Relaxed structures: FeNiB2

Films of FeNiB2 with (010) faces were cut to different thicknesses. Each has the bulk's composition, and bare surfaces. Indices refer to the conventional cell of the ordered crystal (Amm2). The in-plane lattice was held at the bulk's, and all atoms relaxed.

The (010) surface of FeNiB2 (Amm2), 4.3 Å film, spin-polarized, relaxed in PBEsol (VASP):
12
Lattice="7.272 0 0 0 2.9902 0 0 0 15.8554" pbc="T T F"
B 6.816 1.495 6.499
B 0.474 0 6.568
Ni 2.539 0 6.629
Fe 4.748 1.495 6.604
B 4.185 0 7.928
Ni 6.229 0 7.928
Fe 1 1.495 7.928
B 3.064 1.495 7.928
Ni 2.539 0 9.226
B 0.474 0 9.288
Fe 4.748 1.495 9.251
B 6.816 1.495 9.356

The (010) surface of FeNiB2 (Amm2), 5.7 Å film, spin-polarized, relaxed in PBEsol (VASP):
16
Lattice="7.272 0 0 0 2.9902 0 0 0 17.2831" pbc="T T F"
B 0.45 0 6.636
Ni 2.523 0 6.614
Fe 4.78 1.495 6.562
B 6.813 1.495 6.557
B 4.189 0 7.834
B 3.114 1.495 7.822
Fe 0.989 1.495 7.907
Ni 6.23 0 8.015
Ni 2.594 0 9.268
B 0.553 0 9.449
Fe 4.625 1.495 9.376
B 6.75 1.495 9.461
B 4.086 0 10.647
Ni 6.159 0 10.669
Fe 1.144 1.495 10.721
B 3.177 1.495 10.726

The (010) surface of FeNiB2 (Amm2), 7.1 Å film, spin-polarized, relaxed in PBEsol (VASP):
20
Lattice="7.272 0 0 0 2.9902 0 0 0 18.7107" pbc="T T F"
B 6.82 1.495 6.518
B 0.459 0 6.586
Ni 2.54 0 6.635
Fe 4.769 1.495 6.566
B 4.185 0 7.874
Fe 1.011 1.495 7.916
B 3.112 1.495 7.864
Ni 6.225 0 7.977
B 0.537 0 9.355
Ni 2.594 0 9.355
Fe 4.616 1.495 9.355
B 6.73 1.495 9.355
Ni 6.225 0 10.733
B 4.185 0 10.837
Fe 1.011 1.495 10.794
B 3.112 1.495 10.847
B 0.459 0 12.124
Ni 2.54 0 12.075
Fe 4.769 1.495 12.145
B 6.82 1.495 12.193

The (010) surface of FeNiB2 (Amm2), 8.6 Å film, spin-polarized, relaxed in PBEsol (VASP):
24
Lattice="7.272 0 0 0 2.9902 0 0 0 20.1384" pbc="T T F"
B 6.822 1.495 6.528
B 0.453 0 6.6
Ni 2.533 0 6.631
Fe 4.778 1.495 6.576
B 3.11 1.495 7.848
B 4.192 0 7.853
Fe 1.005 1.495 7.925
Ni 6.233 0 7.999
Ni 2.594 0 9.332
B 0.53 0 9.39
Fe 4.641 1.495 9.359
B 6.741 1.495 9.387
B 4.166 0 10.749
Ni 6.23 0 10.806
Fe 1.005 1.495 10.78
B 3.105 1.495 10.751
Ni 2.597 0 12.139
Fe 4.641 1.495 12.214
B 0.556 0 12.286
B 6.746 1.495 12.291
B 4.089 0 13.539
Ni 6.169 0 13.507
Fe 1.142 1.495 13.563
B 3.186 1.495 13.611
